Relaxed structures: TiIrRhIn

In TiIrRhIn, one Ti atom in 8 was replaced by Sc, Nb or Mo. All runs used one cell of 32 atoms, in which the atoms and the lattice relaxed.

TiIrRhIn (I-4m2), relaxed in r2SCAN+rVV10:
{"group": "I-4m2", "cell": {"a": 4.202, "c": 6.991}, "sites": [["In", "2b", 0, 0, 0.5], ["Ir", "2c", 0, 0.5, 0.25], ["Rh", "2d", 0, 0.5, 0.75], ["Ti", "2a", 0, 0, 0]]}

Sc substituting for Ti in TiIrRhIn (I-4m2), 1 in 8, relaxed in r2SCAN:
{"group": "I-4m2", "cell": {"a": 8.499, "c": 13.908}, "sites": [["In", "2c", 0, 0.5, 0.25], ["In", "2d", 0, 0.5, 0.75], ["In", "4e", 0, 0, 0.2481], ["In", "8g", 0.2496, 0.2496, 0.5], ["Ir", "8i", 0, 0.2491, 0.6257], ["Ir", "8i", 0, 0.2552, 0.1271], ["Rh", "8i", 0, 0.2485, 0.3743], ["Rh", "8i", 0, 0.2542, 0.8731], ["Sc", "2a", 0, 0, 0], ["Ti", "2b", 0, 0, 0.5], ["Ti", "4f", 0, 0.5, 0.0001], ["Ti", "8h", 0.25, 0.25, 0.75]]}

Sc substituting for Ti in TiIrRhIn (I-4m2), 1 in 8, relaxed in PBEsol:
{"group": "I-4m2", "cell": {"a": 8.424, "c": 13.933}, "sites": [["In", "2c", 0, 0.5, 0.25], ["In", "2d", 0, 0.5, 0.75], ["In", "4e", 0, 0, 0.248], ["In", "8g", 0.2496, 0.2496, 0.5], ["Ir", "8i", 0, 0.249, 0.6256], ["Ir", "8i", 0, 0.2551, 0.127], ["Rh", "8i", 0, 0.2485, 0.3744], ["Rh", "8i", 0, 0.2541, 0.8732], ["Sc", "2a", 0, 0, 0], ["Ti", "2b", 0, 0, 0.5], ["Ti", "4f", 0, 0.5, 0], ["Ti", "8h", 0.25, 0.25, 0.75]]}

Sc substituting for Ti in TiIrRhIn (I-4m2), 1 in 8, relaxed in r2SCAN+rVV10:
{"group": "I-4m2", "cell": {"a": 8.468, "c": 13.87}, "sites": [["In", "2c", 0, 0.5, 0.25], ["In", "2d", 0, 0.5, 0.75], ["In", "4e", 0, 0, 0.2481], ["In", "8g", 0.2496, 0.2496, 0.5], ["Ir", "8i", 0, 0.2491, 0.6256], ["Ir", "8i", 0, 0.2551, 0.1271], ["Rh", "8i", 0, 0.2486, 0.3743], ["Rh", "8i", 0, 0.2541, 0.8732], ["Sc", "2a", 0, 0, 0], ["Ti", "2b", 0, 0, 0.5], ["Ti", "4f", 0, 0.5, 0], ["Ti", "8h", 0.25, 0.25, 0.75]]}

Sc substituting for Ti in TiIrRhIn (I-4m2), 1 in 8, relaxed in HSE06:
{"group": "I-4m2", "cell": {"a": 8.487, "c": 13.818}, "sites": [["In", "2c", 0, 0.5, 0.25], ["In", "2d", 0, 0.5, 0.75], ["In", "4e", 0, 0, 0.2478], ["In", "8g", 0.2492, 0.2492, 0.5], ["Ir", "8i", 0, 0.249, 0.6261], ["Ir", "8i", 0, 0.2556, 0.1269], ["Rh", "8i", 0, 0.2486, 0.374], ["Rh", "8i", 0, 0.2543, 0.8732], ["Sc", "2a", 0, 0, 0], ["Ti", "2b", 0, 0, 0.5], ["Ti", "4f", 0, 0.5, 0.5], ["Ti", "8h", 0.2498, 0.2502, 0.25]]}

Nb substituting for Ti in TiIrRhIn (I-4m2), 1 in 8, relaxed in r2SCAN:
{"group": "I-4m2", "cell": {"a": 8.415, "c": 14.154}, "sites": [["In", "2c", 0, 0.5, 0.25], ["In", "2d", 0, 0.5, 0.75], ["In", "4e", 0, 0, 0.2508], ["In", "8g", 0.2482, 0.2482, 0.5], ["Ir", "8i", 0, 0.2498, 0.1249], ["Ir", "8i", 0, 0.2504, 0.6253], ["Nb", "2a", 0, 0, 0], ["Rh", "8i", 0, 0.2504, 0.8746], ["Rh", "8i", 0, 0.2507, 0.3747], ["Ti", "2b", 0, 0, 0.5], ["Ti", "4f", 0, 0.5, 0.5001], ["Ti", "8h", 0.2499, 0.2501, 0.25]]}

Nb substituting for Ti in TiIrRhIn (I-4m2), 1 in 8, relaxed in PBEsol:
{"group": "I-4m2", "cell": {"a": 8.338, "c": 14.188}, "sites": [["In", "2c", 0, 0.5, 0.25], ["In", "2d", 0, 0.5, 0.75], ["In", "4e", 0, 0, 0.2507], ["In", "8g", 0.2482, 0.2482, 0.5], ["Ir", "8i", 0, 0.2499, 0.1249], ["Ir", "8i", 0, 0.2504, 0.6253], ["Nb", "2a", 0, 0, 0], ["Rh", "8i", 0, 0.2505, 0.8746], ["Rh", "8i", 0, 0.2507, 0.3747], ["Ti", "2b", 0, 0, 0.5], ["Ti", "4f", 0, 0.5, 0.5001], ["Ti", "8h", 0.2499, 0.2501, 0.25]]}

Nb substituting for Ti in TiIrRhIn (I-4m2), 1 in 8, relaxed in r2SCAN+rVV10:
{"group": "I-4m2", "cell": {"a": 8.385, "c": 14.118}, "sites": [["In", "2c", 0, 0.5, 0.25], ["In", "2d", 0, 0.5, 0.75], ["In", "4e", 0, 0, 0.2507], ["In", "8g", 0.2482, 0.2482, 0.5], ["Ir", "8i", 0, 0.2499, 0.125], ["Ir", "8i", 0, 0.2504, 0.6253], ["Nb", "2a", 0, 0, 0], ["Rh", "8i", 0, 0.2505, 0.8745], ["Rh", "8i", 0, 0.2507, 0.3747], ["Ti", "2b", 0, 0, 0.5], ["Ti", "4f", 0, 0.5, 0.5001], ["Ti", "8h", 0.2499, 0.2501, 0.25]]}

Nb substituting for Ti in TiIrRhIn (I-4m2), 1 in 8, relaxed in HSE06:
{"group": "I-4m2", "cell": {"a": 8.405, "c": 14.047}, "sites": [["In", "2c", 0, 0.5, 0.25], ["In", "2d", 0, 0.5, 0.75], ["In", "4e", 0, 0, 0.2508], ["In", "8g", 0.2484, 0.2484, 0.5], ["Ir", "8i", 0, 0.2496, 0.1249], ["Ir", "8i", 0, 0.2504, 0.6252], ["Nb", "2a", 0, 0, 0], ["Rh", "8i", 0, 0.2504, 0.8745], ["Rh", "8i", 0, 0.2506, 0.3748], ["Ti", "2b", 0, 0, 0.5], ["Ti", "4f", 0, 0.5, 0.5001], ["Ti", "8h", 0.2499, 0.2501, 0.25]]}

Mo substituting for Ti in TiIrRhIn (I-4m2), 1 in 8, spin-polarized, relaxed in r2SCAN:
{"group": "I-4m2", "cell": {"a": 8.395, "c": 14.17}, "sites": [["In", "2c", 0, 0.5, 0.25], ["In", "2d", 0, 0.5, 0.75], ["In", "4e", 0, 0, 0.2528], ["In", "8g", 0.2483, 0.2483, 0], ["Ir", "8i", 0, 0.2478, 0.1261], ["Ir", "8i", 0, 0.2506, 0.6239], ["Mo", "2a", 0, 0, 0], ["Rh", "8i", 0, 0.2494, 0.8729], ["Rh", "8i", 0, 0.2511, 0.3763], ["Ti", "2b", 0, 0, 0.5], ["Ti", "4f", 0, 0.5, 0.5001], ["Ti", "8h", 0.2497, 0.2503, 0.25]]}

Mo substituting for Ti in TiIrRhIn (I-4m2), 1 in 8, spin-polarized, relaxed in PBEsol:
{"group": "I-4m2", "cell": {"a": 8.304, "c": 14.25}, "sites": [["In", "2c", 0, 0.5, 0.25], ["In", "2d", 0, 0.5, 0.75], ["In", "4e", 0, 0, 0.2526], ["In", "8g", 0.2491, 0.2491, 0], ["Ir", "8i", 0, 0.2473, 0.1254], ["Ir", "8i", 0, 0.2506, 0.6242], ["Mo", "2a", 0, 0, 0], ["Rh", "8i", 0, 0.2491, 0.8736], ["Rh", "8i", 0, 0.2514, 0.3759], ["Ti", "2b", 0, 0, 0.5], ["Ti", "4f", 0, 0.5, 0.5001], ["Ti", "8h", 0.2496, 0.2504, 0.25]]}

Mo substituting for Ti in TiIrRhIn (I-4m2), 1 in 8, spin-polarized, relaxed in r2SCAN+rVV10:
{"group": "I-4m2", "cell": {"a": 8.364, "c": 14.137}, "sites": [["In", "2c", 0, 0.5, 0.25], ["In", "2d", 0, 0.5, 0.75], ["In", "4e", 0, 0, 0.2528], ["In", "8g", 0.2484, 0.2484, 0], ["Ir", "8i", 0, 0.2478, 0.126], ["Ir", "8i", 0, 0.2506, 0.6239], ["Mo", "2a", 0, 0, 0], ["Rh", "8i", 0, 0.2494, 0.8729], ["Rh", "8i", 0, 0.2511, 0.3763], ["Ti", "2b", 0, 0, 0.5], ["Ti", "4f", 0, 0.5, 0.5001], ["Ti", "8h", 0.2497, 0.2503, 0.25]]}

Mo substituting for Ti in TiIrRhIn (I-4m2), 1 in 8, spin-polarized, relaxed in HSE06:
{"group": "I-4m2", "cell": {"a": 8.384, "c": 14.069}, "sites": [["In", "2c", 0, 0.5, 0.25], ["In", "2d", 0, 0.5, 0.75], ["In", "4e", 0, 0, 0.2532], ["In", "8g", 0.2483, 0.2483, 0], ["Ir", "8i", 0, 0.2472, 0.1262], ["Ir", "8i", 0, 0.2506, 0.6238], ["Mo", "2a", 0, 0, 0], ["Rh", "8i", 0, 0.2489, 0.8728], ["Rh", "8i", 0, 0.2511, 0.3763], ["Ti", "2b", 0, 0, 0.5], ["Ti", "4f", 0, 0.5, 0.5002], ["Ti", "8h", 0.2497, 0.2503, 0.25]]}
